Relaxed structures: GeSi2

Films of GeSi2 with (110) faces were cut to different thicknesses. Hydrogen caps every broken bond. Indices refer to the conventional cell of the ordered crystal (I41/amd). On the cubic axes of the simpler crystal in which Si and Ge aren't told apart, (110) is of the type {100}. The in-plane lattice was held at the bulk's, and all atoms relaxed.

The (110) surface of GeSi2 (I41/amd), 5.5 Å film, hydrogen-capped, relaxed in HSE06 (doubtful: the cells may differ in a second way, such as a distortion that only some of them made, so their differences needn't come from the stated change):
24
Lattice="5.5169 0 0 -2.7585 8.2554 0 0 0 18.9235" pbc="T T F"
H -0.503 1.753 6.321
H 3.261 6.503 6.321
H 1.251 3.238 6.633
H 1.507 5.018 6.633
H 3.435 0.993 6.68
H -0.676 7.262 6.68
Si 0.145 2.582 7.358
Si 2.613 5.673 7.358
Ge 2.758 0 7.612
Ge -1.379 4.128 8.431
Si 1.309 1.316 8.952
Si 1.45 6.939 8.952
Si 2.829 2.812 9.972
Si -0.071 5.444 9.972
Ge 0 0 10.493
Ge 1.379 4.128 11.312
Si 3.992 1.545 11.565
Si -1.234 6.71 11.565
H 0.703 3.134 12.243
H 2.055 5.121 12.243
H 2.886 0.89 12.29
H -0.128 7.365 12.29
H 4.641 2.375 12.603
H -1.882 5.881 12.603

The (110) surface of GeSi2 (I41/amd), 5.5 Å film, hydrogen-capped, relaxed in PBEsol (doubtful: the cells may differ in a second way, such as a distortion that only some of them made, so their differences needn't come from the stated change):
24
Lattice="5.5069 0 0 -2.7535 8.2429 0 0 0 18.9235" pbc="T T F"
H -0.507 1.729 6.317
H 3.26 6.514 6.317
H 1.276 3.236 6.645
H 1.477 5.007 6.645
H 3.444 1.005 6.696
H -0.69 7.238 6.696
Si 0.151 2.568 7.364
Si 2.603 5.675 7.364
Ge 2.753 0 7.626
Ge -1.377 4.121 8.41
Si 1.302 1.307 8.967
Si 1.451 6.936 8.967
Si 2.828 2.814 9.957
Si -0.075 5.429 9.957
Ge 0 0 10.514
Ge 1.377 4.121 11.297
Si 3.98 1.553 11.559
Si -1.226 6.69 11.559
H 0.687 3.116 12.227
H 2.067 5.126 12.227
H 2.854 0.886 12.278
H -0.101 7.357 12.278
H 4.637 2.392 12.607
H -1.884 5.85 12.607

The (110) surface of GeSi2 (I41/amd), 5.5 Å film, hydrogen-capped, relaxed in r2SCAN (doubtful: the cells may differ in a second way, such as a distortion that only some of them made, so their differences needn't come from the stated change):
24
Lattice="5.5144 0 0 -2.7572 8.2603 0 0 0 18.9235" pbc="T T F"
H -0.484 1.747 6.312
H 3.241 6.514 6.312
H 3.421 0.998 6.7
H 1.277 3.22 6.653
H 1.48 5.04 6.653
H -0.664 7.262 6.7
Si 0.152 2.574 7.358
Si 2.605 5.687 7.358
Ge 2.757 0 7.63
Ge -1.379 4.13 8.41
Si 1.303 1.311 8.964
Si 1.454 6.95 8.964
Si 2.833 2.819 9.96
Si -0.076 5.441 9.96
Ge 0 0 10.514
Ge 1.379 4.13 11.294
Si 3.983 1.556 11.565
Si -1.226 6.704 11.565
H 0.715 3.132 12.223
H 2.043 5.129 12.223
H 2.859 0.91 12.27
H -0.102 7.35 12.27
H 4.62 2.384 12.611
H -1.862 5.877 12.611

The (110) surface of GeSi2 (I41/amd), 6.9 Å film, hydrogen-capped, relaxed in HSE06:
27
Lattice="5.5169 0 0 -2.7585 8.2554 0 0 0 20.3002" pbc="T T F"
H 3.602 0.819 6.45
H 4.757 1.89 6.538
H 0.832 3.532 6.485
H 1.927 4.724 6.485
H -1.999 6.366 6.538
H -0.844 7.436 6.45
Ge 2.758 0 7.404
Si 0.039 2.738 7.432
Si 2.72 5.518 7.432
Si 1.398 1.396 8.78
Ge -1.379 4.128 8.763
Si 1.361 6.86 8.78
Ge 0 0 10.15
Si 2.758 2.733 10.15
Si 0 5.522 10.15
Si 4.119 1.396 11.52
Ge 1.379 4.128 11.537
Si -1.361 6.86 11.52
Ge 2.758 0 12.896
Si -0.039 2.738 12.868
Si 2.797 5.518 12.868
H 0.76 1.89 13.762
H -0.832 3.532 13.815
H 3.59 4.724 13.815
H 1.999 6.366 13.762
H 1.915 0.819 13.85
H 0.844 7.436 13.85

The (110) surface of GeSi2 (I41/amd), 6.9 Å film, hydrogen-capped, relaxed in PBEsol:
27
Lattice="5.5069 0 0 -2.7535 8.2429 0 0 0 20.3002" pbc="T T F"
H 3.616 0.831 6.467
H 4.731 1.872 6.537
H 0.844 3.541 6.485
H 1.909 4.702 6.485
H -1.977 6.371 6.537
H -0.863 7.411 6.467
Ge 2.753 0 7.416
Si 0.038 2.733 7.437
Si 2.715 5.51 7.437
Si 1.395 1.394 8.785
Ge -1.377 4.121 8.764
Si 1.358 6.849 8.785
Ge 0 0 10.15
Si 2.753 2.732 10.15
Si 0 5.511 10.15
Si 4.112 1.394 11.516
Ge 1.377 4.121 11.537
Si -1.358 6.849 11.516
Ge 2.753 0 12.885
Si -0.038 2.733 12.864
Si 2.792 5.51 12.864
H 1.891 0.831 13.834
H 0.776 1.872 13.763
H -0.844 3.541 13.815
H 3.598 4.702 13.815
H 1.977 6.371 13.763
H 0.863 7.411 13.834

The (110) surface of GeSi2 (I41/amd), 6.9 Å film, hydrogen-capped, relaxed in r2SCAN:
27
Lattice="5.5144 0 0 -2.7572 8.2603 0 0 0 20.3002" pbc="T T F"
H 3.603 0.816 6.466
H 4.749 1.893 6.541
H 0.832 3.531 6.489
H 1.926 4.729 6.489
H -1.991 6.367 6.541
H -0.846 7.445 6.466
Ge 2.757 0 7.416
Si 0.036 2.739 7.435
Si 2.721 5.522 7.435
Si 1.396 1.397 8.782
Ge -1.379 4.13 8.762
Si 1.361 6.864 8.782
Ge 0 0 10.15
Si 2.757 2.738 10.15
Si 0 5.523 10.15
Si 4.119 1.397 11.518
Ge 1.379 4.13 11.538
Si -1.361 6.864 11.518
Ge 2.757 0 12.884
Si -0.036 2.739 12.865
Si 2.793 5.522 12.865
H 1.912 0.816 13.834
H 0.766 1.893 13.76
H -0.832 3.531 13.811
H 3.589 4.729 13.811
H 1.991 6.367 13.76
H 0.846 7.445 13.834

The (110) surface of GeSi2 (I41/amd), 8.3 Å film, hydrogen-capped, relaxed in HSE06:
30
Lattice="5.5169 0 0 -2.7585 8.2554 0 0 0 21.6769" pbc="T T F"
H 3.59 0.832 6.454
H 4.774 1.874 6.537
H 0.862 3.503 6.481
H 1.896 4.753 6.481
H -2.016 6.381 6.537
H -0.832 7.423 6.454
Ge 2.758 0 7.407
Si 0.051 2.729 7.43
Si 2.707 5.526 7.43
Ge -1.379 4.128 8.744
Si 1.399 1.389 8.79
Si 1.36 6.867 8.79
Si 2.772 2.73 10.145
Si -0.013 5.525 10.145
Ge 0 0 10.164
Si 4.124 1.397 11.532
Ge 1.379 4.128 11.513
Si -1.366 6.858 11.532
Ge 2.758 0 12.933
Si -0.019 2.739 12.887
Si 2.778 5.516 12.887
Si 1.328 1.399 14.247
Si 1.43 6.857 14.247
Ge -1.379 4.128 14.269
H 2.122 2.254 15.14
H 0.637 6.002 15.14
H 0.517 0.625 15.196
H 3.306 3.296 15.223
H -0.547 4.96 15.223
H 2.242 7.63 15.196

The (110) surface of GeSi2 (I41/amd), 8.3 Å film, hydrogen-capped, relaxed in PBEsol:
30
Lattice="5.5069 0 0 -2.7535 8.2429 0 0 0 21.6769" pbc="T T F"
H 3.607 0.842 6.47
H 4.744 1.858 6.542
H 0.87 3.515 6.48
H 1.884 4.728 6.48
H -1.99 6.385 6.542
H -0.853 7.401 6.47
Ge 2.753 0 7.418
Si 0.05 2.726 7.436
Si 2.703 5.517 7.436
Ge -1.377 4.121 8.748
Si 1.397 1.387 8.794
Si 1.357 6.855 8.794
Si 2.767 2.727 10.147
Si -0.013 5.515 10.147
Ge 0 0 10.165
Si 4.117 1.394 11.53
Ge 1.377 4.121 11.512
Si -1.363 6.849 11.53
Ge 2.753 0 12.929
Si -0.02 2.734 12.883
Si 2.773 5.509 12.883
Si 1.327 1.395 14.241
Si 1.427 6.848 14.241
Ge -1.377 4.121 14.259
H 2.14 2.263 15.135
H 0.614 5.98 15.135
H 0.507 0.606 15.197
H 3.277 3.28 15.207
H -0.523 4.963 15.207
H 2.246 7.636 15.197

The (110) surface of GeSi2 (I41/amd), 8.3 Å film, hydrogen-capped, relaxed in r2SCAN:
30
Lattice="5.5144 0 0 -2.7572 8.2603 0 0 0 21.6769" pbc="T T F"
H 3.59 0.83 6.47
H 4.764 1.879 6.542
H 0.862 3.502 6.485
H 1.895 4.758 6.485
H -2.007 6.382 6.542
H -0.833 7.431 6.47
Ge 2.757 0 7.419
Si 0.048 2.73 7.433
Si 2.709 5.53 7.433
Ge -1.379 4.13 8.744
Si 1.396 1.389 8.792
Si 1.361 6.871 8.792
Si 2.77 2.733 10.145
Si -0.013 5.527 10.145
Ge 0 0 10.166
Si 4.123 1.397 11.532
Ge 1.379 4.13 11.511
Si -1.366 6.863 11.532
Ge 2.757 0 12.933
Si -0.017 2.741 12.885
Si 2.774 5.519 12.885
Si 1.33 1.4 14.244
Si 1.427 6.86 14.244
Ge -1.379 4.13 14.258
H 2.129 2.252 15.135
H 0.628 6.009 15.135
H 0.517 0.628 15.192
H 3.303 3.3 15.207
H -0.546 4.96 15.207
H 2.24 7.632 15.192

The (110) surface of GeSi2 (I41/amd), 9.6 Å film, hydrogen-capped, relaxed in HSE06:
33
Lattice="5.5169 0 0 -2.7585 8.2554 0 0 0 23.0536" pbc="T T F"
H 3.605 0.816 6.444
H -0.847 7.439 6.444
H 0.844 3.516 6.476
H 1.915 4.739 6.476
H 4.771 1.872 6.551
H -2.013 6.383 6.551
Ge 2.758 0 7.398
Si 0.05 2.735 7.433
Si 2.709 5.521 7.433
Si 1.408 1.395 8.785
Ge -1.379 4.128 8.751
Si 1.351 6.861 8.785
Ge 0 0 10.147
Si 2.774 2.733 10.153
Si -0.015 5.522 10.153
Si 4.138 1.398 11.527
Ge 1.379 4.128 11.527
Si -1.379 6.857 11.527
Ge 2.758 0 12.906
Si -0.015 2.733 12.901
Si 2.774 5.522 12.901
Si 1.351 1.395 14.269
Ge -1.379 4.128 14.302
Si 1.408 6.861 14.269
Si 2.709 2.735 15.62
Si 0.05 5.521 15.62
Ge 0 0 15.656
H 3.504 1.872 16.503
H -0.746 6.383 16.503
H 4.67 0.816 16.61
H 1.915 3.516 16.578
H 0.844 4.739 16.578
H -1.912 7.439 16.61

The (110) surface of GeSi2 (I41/amd), 9.6 Å film, hydrogen-capped, relaxed in PBEsol:
33
Lattice="5.5069 0 0 -2.7535 8.2429 0 0 0 23.0536" pbc="T T F"
H 3.62 0.829 6.462
H 0.857 3.523 6.477
H 1.896 4.719 6.477
H -0.866 7.414 6.462
H 4.744 1.854 6.554
H -1.99 6.388 6.554
Ge 2.753 0 7.411
Si 0.05 2.73 7.441
Si 2.703 5.513 7.441
Si 1.406 1.392 8.792
Ge -1.377 4.121 8.755
Si 1.348 6.851 8.792
Ge 0 0 10.151
Si 2.769 2.73 10.155
Si -0.015 5.513 10.155
Si 4.13 1.397 11.527
Ge 1.377 4.121 11.527
Si -1.377 6.846 11.527
Ge 2.753 0 12.902
Si -0.015 2.73 12.898
Si 2.769 5.513 12.898
Si 1.348 1.392 14.262
Ge -1.377 4.121 14.299
Si 1.406 6.851 14.262
Ge 0 0 15.643
Si 2.703 2.73 15.613
Si 0.05 5.513 15.613
H 3.517 1.854 16.5
H -0.763 6.388 16.5
H 4.641 0.829 16.592
H 1.896 3.523 16.577
H 0.857 4.719 16.577
H -1.887 7.414 16.592

The (110) surface of GeSi2 (I41/amd), 9.6 Å film, hydrogen-capped, relaxed in r2SCAN:
33
Lattice="5.5144 0 0 -2.7572 8.2603 0 0 0 23.0536" pbc="T T F"
H 3.604 0.815 6.461
H 0.846 3.513 6.481
H 1.912 4.747 6.481
H -0.847 7.445 6.461
H 4.762 1.876 6.553
H -2.005 6.384 6.553
Ge 2.757 0 7.411
Si 0.047 2.735 7.437
Si 2.71 5.526 7.437
Si 1.405 1.395 8.788
Ge -1.379 4.13 8.751
Si 1.353 6.866 8.788
Ge 0 0 10.151
Si 2.772 2.736 10.153
Si -0.014 5.524 10.153
Si 4.136 1.4 11.527
Ge 1.379 4.13 11.527
Si -1.379 6.861 11.527
Ge 2.757 0 12.903
Si -0.014 2.736 12.901
Si 2.772 5.524 12.901
Si 1.353 1.395 14.265
Ge -1.379 4.13 14.303
Si 1.405 6.866 14.265
Ge 0 0 15.643
Si 2.71 2.735 15.617
Si 0.047 5.526 15.617
H 3.51 1.876 16.5
H -0.752 6.384 16.5
H 4.667 0.815 16.593
H 1.912 3.513 16.573
H 0.846 4.747 16.573
H -1.91 7.445 16.593

The (110) surface of GeSi2 (I41/amd), 9.6 Å film, hydrogen-capped, relaxed in r2SCAN+rVV10:
33
Lattice="5.5019 0 0 -2.751 8.2394 0 0 0 23.0536" pbc="T T F"
H 3.597 0.816 6.461
H 0.846 3.505 6.48
H 1.905 4.734 6.48
H -0.846 7.424 6.461
H 4.751 1.866 6.556
H -2 6.373 6.556
Ge 2.751 0 7.413
Si 0.048 2.727 7.437
Si 2.703 5.512 7.437
Si 1.401 1.391 8.791
Ge -1.375 4.12 8.752
Si 1.35 6.848 8.791
Ge 0 0 10.152
Si 2.766 2.73 10.154
Si -0.015 5.51 10.154
Si 4.126 1.396 11.527
Ge 1.375 4.12 11.527
Si -1.375 6.843 11.527
Ge 2.751 0 12.901
Si -0.015 2.73 12.9
Si 2.766 5.51 12.9
Si 1.35 1.391 14.263
Ge -1.375 4.12 14.301
Si 1.401 6.848 14.263
Ge 0 0 15.641
Si 2.703 2.727 15.617
Si 0.048 5.512 15.617
H 3.502 1.866 16.498
H -0.751 6.373 16.498
H 4.656 0.816 16.592
H 1.905 3.505 16.574
H 0.846 4.734 16.574
H -1.905 7.424 16.592
